Relaxed structures: CdHg5Te6

One point defect at a time was put into CdHg5Te6: Te vacancy (site 1 of 6); Hg-on-Te antisite (site 6 of 6); H interstitial. The perfect cell has 24 atoms. Its lattice was held, and the atoms relaxed.

CdHg5Te6 (P1), relaxed in r2SCAN:
24
Lattice="-2.6865 -4.6526 7.5797 2.6865 -4.6526 -7.5797 9.3832 2.3263 7.5727" pbc="T T T"
Hg 1.343 -2.327 -3.79
Te 1.797 -4.653 -2.211
Cd 4.474 -4.653 -1.26
Te 9.389 -2.326 -0.953
Hg 0.002 -4.653 -0.004
Te 4.913 -2.327 0.309
Hg 7.6 -2.326 1.259
Te 0.443 -6.979 1.576
Te 0.443 -2.326 1.576
Hg 3.123 -6.979 2.525
Hg 3.123 -2.326 2.525
Te 8.046 -4.652 2.838
Te 8.046 0.001 2.838
Hg -1.343 -2.327 3.789
Te 3.57 -4.653 4.106
Te 3.57 0 4.106
Hg 6.255 -4.653 5.048
Hg 6.255 0 5.048
Te -0.89 -4.653 5.369
Cd 1.788 -4.653 6.32
Te 6.703 -2.326 6.627
Hg -2.685 -4.653 7.576
Te 2.227 -2.327 7.889
Hg 4.913 -2.326 8.839

CdHg5Te6 (P1), relaxed in PBEsol:
24
Lattice="-2.6606 -4.6073 7.5064 2.6606 -4.6073 -7.5064 9.2907 2.3037 7.4988" pbc="T T T"
Hg 1.331 -2.304 -3.753
Te 1.779 -4.608 -2.189
Cd 4.431 -4.608 -1.249
Te 9.297 -2.304 -0.944
Hg 0.002 -4.607 -0.003
Te 4.864 -2.304 0.306
Hg 7.524 -2.303 1.246
Te 0.439 -6.911 1.561
Te 0.439 -2.304 1.561
Hg 3.092 -6.911 2.501
Hg 3.092 -2.303 2.501
Te 7.967 -4.607 2.81
Te 7.967 0.001 2.81
Hg -1.329 -2.304 3.753
Te 3.535 -4.607 4.066
Te 3.535 0 4.066
Hg 6.194 -4.607 4.999
Hg 6.194 0 4.999
Te -0.881 -4.608 5.317
Cd 1.77 -4.608 6.257
Te 6.637 -2.304 6.562
Hg -2.659 -4.607 7.503
Te 2.204 -2.304 7.812
Hg 4.863 -2.303 8.752

A neutral Te vacancy (site 1 of 6) in CdHg5Te6 (P1), 24-atom cell, relaxed in r2SCAN:
23
Lattice="-2.6865 -4.6526 7.5797 2.6865 -4.6526 -7.5797 9.3832 2.3263 7.5727" pbc="T T T"
Te 1.618 -4.538 -2.035
Cd 4.354 -4.644 -1.17
Hg 11.804 -2.334 0.156
Te 4.768 -2.327 0.451
Hg 7.496 -1.835 0.966
Te 0.478 -6.982 1.648
Te 0.403 -2.311 1.714
Hg 8.356 -4.656 2.279
Hg 3.097 -2.486 2.821
Hg 3.09 -6.846 2.911
Te 7.846 0.012 3.049
Hg -0.93 -2.299 4.201
Te 3.495 -0.022 4.258
Te 3.728 -4.639 4.443
Te -1.055 -4.756 5.482
Hg 5.995 -0.009 5.725
Cd 1.651 -4.656 6.367
Te 6.631 -6.743 6.479
Te 6.625 -2.577 6.489
Hg 9.056 -2.303 7.821
Te 2.032 -2.32 8.038
Hg 4.754 -2.805 8.521
Hg 7.918 -4.692 11.213

A neutral Te vacancy (site 1 of 6) in CdHg5Te6 (P1), 24-atom cell, relaxed in PBEsol:
23
Lattice="-2.6606 -4.6073 7.5064 2.6606 -4.6073 -7.5064 9.2907 2.3037 7.4988" pbc="T T T"
Te 1.596 -4.538 -2.012
Cd 4.306 -4.61 -1.135
Hg 11.683 -2.311 0.167
Te 4.695 -2.306 0.467
Hg 7.405 -1.863 1.008
Te 0.426 -6.913 1.666
Te 0.424 -2.318 1.655
Hg 8.49 -4.607 2.008
Hg 3.073 -2.452 2.831
Hg 3.013 -6.753 2.872
Te 7.768 0.01 3.053
Hg 10.507 -0.023 3.71
Hg -0.963 -2.294 4.065
Te 3.432 -0.001 4.219
Te 3.713 -4.6 4.439
Te -1.044 -4.682 5.464
Hg 5.967 0.002 5.554
Cd 1.647 -4.598 6.332
Te 6.541 -6.665 6.437
Te 6.506 -2.556 6.428
Hg 8.962 -2.318 7.69
Te 1.998 -2.293 7.995
Hg 4.708 -2.724 8.51

A neutral Hg-on-Te antisite (site 6 of 6) in CdHg5Te6 (P1), 24-atom cell, relaxed in r2SCAN:
24
Lattice="-2.6865 -4.6526 7.5797 2.6865 -4.6526 -7.5797 9.3832 2.3263 7.5727" pbc="T T T"
Te 1.726 -4.649 -2.212
Cd 4.396 -4.621 -1.294
Hg 0.034 -9.279 0.016
Hg 0.039 -4.775 0.087
Te 4.902 -2.324 0.288
Hg 7.6 -2.322 1.258
Te 0.365 -2.338 1.536
Hg 0.598 -7.052 1.687
Hg 3.034 -2.287 2.42
Hg 3.426 -6.977 2.653
Te 8.006 -4.654 2.827
Hg -1.314 -6.974 3.795
Hg 10.706 -4.628 3.77
Te 3.524 -4.583 4.09
Te 3.539 -0.04 4.108
Hg 6.231 -4.646 5.052
Hg 6.31 -0.001 5.067
Te -0.932 -4.631 5.344
Cd 1.729 -4.674 6.302
Te 6.702 -6.96 6.627
Te 6.713 -2.336 6.63
Te 2.197 -2.316 7.835
Hg 4.906 -2.324 8.814
Te 5.364 -4.641 10.396

A neutral Hg-on-Te antisite (site 6 of 6) in CdHg5Te6 (P1), 24-atom cell, relaxed in PBEsol:
24
Lattice="-2.6606 -4.6073 7.5064 2.6606 -4.6073 -7.5064 9.2907 2.3037 7.4988" pbc="T T T"
Te 1.72 -4.606 -2.19
Cd 4.365 -4.583 -1.278
Hg 0.038 -9.193 0.017
Hg 0.011 -4.68 0.051
Te 4.849 -2.305 0.294
Hg 7.511 -2.299 1.236
Te 0.384 -2.313 1.533
Hg 0.574 -6.948 1.643
Hg 3.028 -2.282 2.442
Hg 3.324 -6.915 2.591
Te 7.94 -4.605 2.797
Hg 10.611 -4.59 3.735
Hg -1.304 -6.905 3.759
Te 3.499 -4.561 4.06
Te 3.511 -0.032 4.072
Hg 6.181 -4.615 4.996
Hg 6.243 0.006 5.012
Te -0.914 -4.589 5.298
Cd 1.721 -4.629 6.245
Te 6.648 -6.896 6.571
Te 6.632 -2.315 6.562
Te 2.181 -2.297 7.761
Hg 4.849 -2.303 8.744
Te 5.317 -4.601 10.297

A neutral H interstitial in CdHg5Te6 (P1), 24-atom cell, relaxed in r2SCAN:
25
Lattice="-2.6865 -4.6526 7.5797 2.6865 -4.6526 -7.5797 9.3832 2.3263 7.5727" pbc="T T T"
Te 1.706 -4.679 -2.181
Cd 4.39 -4.71 -1.275
Te 9.375 -2.473 -1.005
Hg 12.02 -2.353 0.021
Te 4.771 -2.406 0.328
Hg 7.447 -1.817 0.888
Te 0.372 -2.405 1.491
Te 0.383 -7.047 1.571
H 7.765 -3.669 2.114
Hg 3.061 -7.014 2.498
Hg 2.975 -2.392 2.581
Te 7.976 -0.033 2.947
Te 8.077 -5.018 3.078
Hg -1.121 -2.342 3.843
Hg 10.725 -0.051 3.774
Te 3.464 -4.728 4.104
Te 3.43 -0.047 4.071
Hg 6.033 -0.147 5.06
Hg 6.054 -4.737 5.165
Te -0.978 -4.717 5.374
Cd 1.672 -4.755 6.309
Te 6.623 -2.415 6.643
Hg 9.287 -2.44 7.589
Te 2.131 -2.403 7.849
Hg 4.78 -2.479 8.786

A neutral H interstitial in CdHg5Te6 (P1), 24-atom cell, relaxed in PBEsol:
25
Lattice="-2.6606 -4.6073 7.5064 2.6606 -4.6073 -7.5064 9.2907 2.3037 7.4988" pbc="T T T"
Te 1.685 -4.648 -2.168
Cd 4.344 -4.675 -1.272
Te 9.284 -2.422 -1.013
Hg 11.898 -2.344 0.033
Te 4.723 -2.392 0.313
Hg 7.385 -1.871 0.916
Te 0.362 -2.383 1.509
Te 0.374 -6.975 1.555
H 7.745 -3.581 2.091
Hg 3.028 -6.953 2.481
Hg 2.969 -2.355 2.542
Te 7.891 -0.019 2.9
Te 7.981 -4.989 3.057
Hg 10.603 -0.058 3.735
Hg -1.177 -2.354 3.813
Te 3.407 -0.044 4.037
Te 3.412 -4.677 4.055
Hg 5.997 -0.129 5.011
Hg 5.982 -4.663 5.099
Te -0.97 -4.692 5.342
Cd 1.666 -4.706 6.252
Te 6.573 -2.376 6.57
Hg 9.217 -2.399 7.518
Te 2.098 -2.381 7.774
Hg 4.74 -2.438 8.676
